Relaxed structures: ScCoCuSn

In ScCoCuSn, one Cu atom in 8 was replaced by Fe or Au. All runs used one cell of 32 atoms, in which the atoms and the lattice relaxed.

ScCoCuSn (F-43m), relaxed in vdW-DF2 (VASP):
{"group": "F-43m", "cell": {"a": 6.465}, "sites": [["Co", "4d", 0.25, 0.25, 0.75], ["Cu", "4c", 0.25, 0.25, 0.25], ["Sc", "4a", 0, 0, 0], ["Sn", "4b", 0, 0, 0.5]]}

ScCoCuSn (F-43m), relaxed in r2SCAN+rVV10 (our DFT code):
{"group": "F-43m", "cell": {"a": 6.229}, "sites": [["Co", "4d", 0.25, 0.25, 0.75], ["Cu", "4c", 0.25, 0.25, 0.25], ["Sc", "4a", 0, 0, 0], ["Sn", "4b", 0, 0, 0.5]]}

ScCoCuSn (F-43m), relaxed in HSE06 (our DFT code):
{"group": "F-43m", "cell": {"a": 6.256}, "sites": [["Co", "4d", 0.25, 0.25, 0.75], ["Cu", "4c", 0.25, 0.25, 0.25], ["Sc", "4a", 0, 0, 0], ["Sn", "4b", 0, 0, 0.5]]}

Fe substituting for Cu in ScCoCuSn (F-43m), 1 in 8, relaxed in r2SCAN (our DFT code):
{"group": "F-43m", "cell": {"a": 12.474}, "sites": [["Co", "4c", 0.25, 0.25, 0.25], ["Co", "4d", 0.25, 0.25, 0.75], ["Co", "24f", 0, 0, 0.247], ["Cu", "4b", 0, 0, 0.5], ["Cu", "24g", 0.0006, 0.25, 0.25], ["Fe", "4a", 0, 0, 0], ["Sc", "16e", 0.1236, 0.1236, 0.1236], ["Sc", "16e", 0.1251, 0.1251, 0.6251], ["Sn", "16e", 0.1239, 0.1239, 0.8761], ["Sn", "16e", 0.1248, 0.1248, 0.3752]]}

Fe substituting for Cu in ScCoCuSn (F-43m), 1 in 8, relaxed in PBEsol (our DFT code):
{"group": "F-43m", "cell": {"a": 12.401}, "sites": [["Co", "4c", 0.25, 0.25, 0.25], ["Co", "4d", 0.25, 0.25, 0.75], ["Co", "24f", 0, 0, 0.2476], ["Cu", "4b", 0, 0, 0.5], ["Cu", "24g", 0.0005, 0.25, 0.25], ["Fe", "4a", 0, 0, 0], ["Sc", "16e", 0.1235, 0.1235, 0.1235], ["Sc", "16e", 0.1251, 0.1251, 0.6251], ["Sn", "16e", 0.1238, 0.1238, 0.8762], ["Sn", "16e", 0.1248, 0.1248, 0.3752]]}

Fe substituting for Cu in ScCoCuSn (F-43m), 1 in 8, relaxed in vdW-DF2 (VASP):
{"group": "F-43m", "cell": {"a": 12.89}, "sites": [["Co", "4c", 0.25, 0.25, 0.25], ["Co", "4d", 0.25, 0.25, 0.75], ["Co", "24f", 0, 0, 0.247], ["Cu", "4b", 0, 0, 0.5], ["Cu", "24g", 0.0008, 0.25, 0.25], ["Fe", "4a", 0, 0, 0], ["Sc", "16e", 0.1229, 0.1229, 0.1229], ["Sc", "16e", 0.1253, 0.1253, 0.6253], ["Sn", "16e", 0.1237, 0.1237, 0.8763], ["Sn", "16e", 0.1249, 0.1249, 0.3751]]}

Fe substituting for Cu in ScCoCuSn (F-43m), 1 in 8, relaxed in r2SCAN+rVV10 (our DFT code):
{"group": "F-43m", "cell": {"a": 12.429}, "sites": [["Co", "4c", 0.25, 0.25, 0.25], ["Co", "4d", 0.25, 0.25, 0.75], ["Co", "24f", 0, 0, 0.2471], ["Cu", "4b", 0, 0, 0.5], ["Cu", "24g", 0.0005, 0.25, 0.25], ["Fe", "4a", 0, 0, 0], ["Sc", "16e", 0.1237, 0.1237, 0.1237], ["Sc", "16e", 0.1251, 0.1251, 0.6251], ["Sn", "16e", 0.1239, 0.1239, 0.8761], ["Sn", "16e", 0.1247, 0.1247, 0.3753]]}

Fe substituting for Cu in ScCoCuSn (F-43m), 1 in 8, relaxed in HSE06 (our DFT code):
{"group": "F-43m", "cell": {"a": 12.48}, "sites": [["Co", "4c", 0.25, 0.25, 0.25], ["Co", "4d", 0.25, 0.25, 0.75], ["Co", "24f", 0, 0, 0.2451], ["Cu", "4b", 0, 0, 0.5], ["Cu", "24g", 0.0012, 0.25, 0.25], ["Fe", "4a", 0, 0, 0], ["Sc", "16e", 0.1227, 0.1227, 0.1227], ["Sc", "16e", 0.1249, 0.1249, 0.6249], ["Sn", "16e", 0.1244, 0.1244, 0.8756], ["Sn", "16e", 0.1249, 0.1249, 0.3751]]}

Au substituting for Cu in ScCoCuSn (F-43m), 1 in 8, relaxed in r2SCAN (our DFT code):
{"group": "F-43m", "cell": {"a": 12.562}, "sites": [["Au", "4a", 0, 0, 0], ["Co", "4c", 0.25, 0.25, 0.25], ["Co", "4d", 0.25, 0.25, 0.75], ["Co", "24f", 0, 0, 0.249], ["Cu", "4b", 0, 0, 0.5], ["Cu", "24g", 0.0001, 0.25, 0.75], ["Sc", "16e", 0.1238, 0.1238, 0.6238], ["Sc", "16e", 0.1277, 0.1277, 0.1277], ["Sn", "16e", 0.1248, 0.1248, 0.3752], ["Sn", "16e", 0.129, 0.129, 0.871]]}

Au substituting for Cu in ScCoCuSn (F-43m), 1 in 8, relaxed in PBEsol (our DFT code):
{"group": "F-43m", "cell": {"a": 12.488}, "sites": [["Au", "4a", 0, 0, 0], ["Co", "4c", 0.25, 0.25, 0.25], ["Co", "4d", 0.25, 0.25, 0.75], ["Co", "24f", 0, 0, 0.2492], ["Cu", "4b", 0, 0, 0.5], ["Cu", "24g", 0, 0.25, 0.75], ["Sc", "16e", 0.1239, 0.1239, 0.6239], ["Sc", "16e", 0.1275, 0.1275, 0.1275], ["Sn", "16e", 0.1248, 0.1248, 0.3752], ["Sn", "16e", 0.1289, 0.1289, 0.8711]]}

Au substituting for Cu in ScCoCuSn (F-43m), 1 in 8, relaxed in vdW-DF2 (VASP):
{"group": "F-43m", "cell": {"a": 12.998}, "sites": [["Au", "4a", 0, 0, 0], ["Co", "4c", 0.25, 0.25, 0.25], ["Co", "4d", 0.25, 0.25, 0.75], ["Co", "24f", 0, 0, 0.2506], ["Cu", "4b", 0, 0, 0.5], ["Cu", "24g", 0.0005, 0.25, 0.25], ["Sc", "16e", 0.1236, 0.1236, 0.6236], ["Sc", "16e", 0.1273, 0.1273, 0.1273], ["Sn", "16e", 0.1249, 0.1249, 0.3751], ["Sn", "16e", 0.1295, 0.1295, 0.8705]]}

Au substituting for Cu in ScCoCuSn (F-43m), 1 in 8, relaxed in r2SCAN+rVV10 (our DFT code):
{"group": "F-43m", "cell": {"a": 12.515}, "sites": [["Au", "4a", 0, 0, 0], ["Co", "4c", 0.25, 0.25, 0.25], ["Co", "4d", 0.25, 0.25, 0.75], ["Co", "24f", 0, 0, 0.2489], ["Cu", "4b", 0, 0, 0.5], ["Cu", "24g", 0.0001, 0.25, 0.75], ["Sc", "16e", 0.1238, 0.1238, 0.6238], ["Sc", "16e", 0.1277, 0.1277, 0.1277], ["Sn", "16e", 0.1248, 0.1248, 0.3752], ["Sn", "16e", 0.129, 0.129, 0.871]]}

Au substituting for Cu in ScCoCuSn (F-43m), 1 in 8, relaxed in HSE06 (our DFT code):
{"group": "F-43m", "cell": {"a": 12.561}, "sites": [["Au", "4a", 0, 0, 0], ["Co", "4c", 0.25, 0.25, 0.25], ["Co", "4d", 0.25, 0.25, 0.75], ["Co", "24f", 0, 0, 0.2459], ["Cu", "4b", 0, 0, 0.5], ["Cu", "24g", 0, 0.25, 0.25], ["Sc", "16e", 0.1237, 0.1237, 0.6237], ["Sc", "16e", 0.1282, 0.1282, 0.1282], ["Sn", "16e", 0.1249, 0.1249, 0.3751], ["Sn", "16e", 0.1298, 0.1298, 0.8702]]}
